Relaxed structures: Hf2ZrNbS8

In Hf2ZrNbS8, every S atom was replaced by Se or Te. Each began in the structure of Hf2ZrNbS8, and the atoms and the lattice relaxed within its symmetry.

Hf2ZrNbSe8 (P-3m1), held on the lattice of Hf2ZrNbS8, relaxed in PBE+D3(BJ) (GPAW):
{"group": "P-3m1", "cell": {"a": 3.544, "c": 22.924}, "sites": [["Hf", "2c", 0, 0, 0.2482], ["Nb", "1a", 0, 0, 0], ["Se", "2d", "1/3", "2/3", 0.0697], ["Se", "2d", "1/3", "2/3", 0.3195], ["Se", "2d", "1/3", "2/3", 0.5722], ["Se", "2d", "1/3", "2/3", 0.8235], ["Zr", "1b", 0, 0, 0.5]]}
